Relaxed structures: Ti2CuAl3

One point defect at a time was put into Ti2CuAl3: Al vacancy; Ti-on-Al antisite. The perfect cell has 36 atoms. Its lattice was held, and the atoms relaxed.

A neutral Al vacancy in Ti2CuAl3 (P63/mmc), 36-atom cell, spin-polarized, relaxed in r2SCAN:
{"group": "C2", "cell": {"a": 15.462, "b": 8.927, "c": 9.411, "beta": 123.21}, "sites": [["Al", "2b", 0, 0.748, 0.5], ["Al", "4c", 0.0808, 0.8125, 0.0002], ["Al", "4c", 0.0817, 0.502, 0.4981], ["Al", "4c", 0.083, 0.3453, 0.9994], ["Al", "4c", 0.084, 0.0022, 0.4994], ["Al", "4c", 0.162, 0.0857, 0.9998], ["Al", "4c", 0.1655, 0.248, 0.4981], ["Al", "4c", 0.2485, 0.3312, 0.9993], ["Al", "4c", 0.2488, 0.002, 0.5011], ["Cu", "4c", 0.0827, 0.9154, 0.7511], ["Cu", "4c", 0.0835, 0.4208, 0.2492], ["Cu", "4c", 0.2486, 0.9159, 0.2498], ["Ti", "4c", 0.0598, 0.2526, 0.6805], ["Ti", "4c", 0.0598, 0.0803, 0.179], ["Ti", "4c", 0.1075, 0.7504, 0.3219], ["Ti", "4c", 0.1105, 0.5832, 0.818], ["Ti", "4c", 0.2277, 0.7522, 0.6814], ["Ti", "4c", 0.2317, 0.5829, 0.1827]]}

A neutral Al vacancy in Ti2CuAl3 (P63/mmc), 36-atom cell, spin-polarized, relaxed in PBEsol:
{"group": "C2", "cell": {"a": 15.387, "b": 8.884, "c": 9.359, "beta": 123.23}, "sites": [["Al", "2b", 0, 0.7474, 0.5], ["Al", "4c", 0.0806, 0.8069, 0.9999], ["Al", "4c", 0.0819, 0.5025, 0.499], ["Al", "4c", 0.0836, 0.3494, 0.9997], ["Al", "4c", 0.0843, 0.0019, 0.4996], ["Al", "4c", 0.161, 0.0861, 0.0001], ["Al", "4c", 0.1653, 0.2479, 0.4972], ["Al", "4c", 0.2481, 0.0021, 0.5004], ["Al", "4c", 0.2488, 0.3307, 0], ["Cu", "4c", 0.0819, 0.9149, 0.7514], ["Cu", "4c", 0.0833, 0.4238, 0.2494], ["Cu", "4c", 0.2477, 0.9146, 0.2491], ["Ti", "4c", 0.059, 0.0817, 0.1771], ["Ti", "4c", 0.0598, 0.2523, 0.6803], ["Ti", "4c", 0.1079, 0.7501, 0.3225], ["Ti", "4c", 0.1127, 0.583, 0.8182], ["Ti", "4c", 0.2276, 0.7521, 0.6806], ["Ti", "4c", 0.234, 0.583, 0.1825]]}

A neutral Ti-on-Al antisite in Ti2CuAl3 (P63/mmc), 36-atom cell, spin-polarized, relaxed in r2SCAN:
{"group": "C2", "cell": {"a": 15.462, "b": 8.927, "c": 9.411, "beta": 123.21}, "sites": [["Al", "2b", 0, 0.7481, 0.5], ["Al", "4c", 0.0817, 0.5023, 0.499], ["Al", "4c", 0.0824, 0.832, 0.9996], ["Al", "4c", 0.0845, 0.0012, 0.4988], ["Al", "4c", 0.0847, 0.3308, 0.9997], ["Al", "4c", 0.1659, 0.0859, 0.9994], ["Al", "4c", 0.1678, 0.2471, 0.5034], ["Al", "4c", 0.2487, 0.3315, 0.0002], ["Al", "4c", 0.2487, 0.0013, 0.4997], ["Cu", "4c", 0.0843, 0.9182, 0.7489], ["Cu", "4c", 0.0849, 0.4114, 0.2532], ["Cu", "4c", 0.249, 0.4192, 0.7498], ["Ti", "2a", 0, 0.5863, 0], ["Ti", "4c", 0.0592, 0.2507, 0.6791], ["Ti", "4c", 0.0602, 0.0836, 0.181], ["Ti", "4c", 0.1051, 0.7496, 0.3163], ["Ti", "4c", 0.1072, 0.5841, 0.822], ["Ti", "4c", 0.2261, 0.5842, 0.1787], ["Ti", "4c", 0.2266, 0.7496, 0.6794]]}

A neutral Ti-on-Al antisite in Ti2CuAl3 (P63/mmc), 36-atom cell, spin-polarized, relaxed in PBEsol:
{"group": "C2", "cell": {"a": 15.387, "b": 8.884, "c": 9.359, "beta": 123.23}, "sites": [["Al", "2b", 0, 0.7475, 0.5], ["Al", "4c", 0.0815, 0.5017, 0.4991], ["Al", "4c", 0.0821, 0.8332, 0.9995], ["Al", "4c", 0.0843, 0.0008, 0.4982], ["Al", "4c", 0.0849, 0.331, 0.9999], ["Al", "4c", 0.1663, 0.0868, 0.9998], ["Al", "4c", 0.1676, 0.2462, 0.5033], ["Al", "4c", 0.248, 0.0003, 0.4988], ["Al", "4c", 0.2486, 0.3321, 0.0005], ["Cu", "4c", 0.0844, 0.9183, 0.7489], ["Cu", "4c", 0.085, 0.4116, 0.2529], ["Cu", "4c", 0.249, 0.4187, 0.75], ["Ti", "2a", 0, 0.5875, 0], ["Ti", "4c", 0.0589, 0.251, 0.6787], ["Ti", "4c", 0.0598, 0.0847, 0.1791], ["Ti", "4c", 0.1047, 0.7468, 0.3151], ["Ti", "4c", 0.1075, 0.5848, 0.8237], ["Ti", "4c", 0.2251, 0.5848, 0.177], ["Ti", "4c", 0.2262, 0.7498, 0.6778]]}
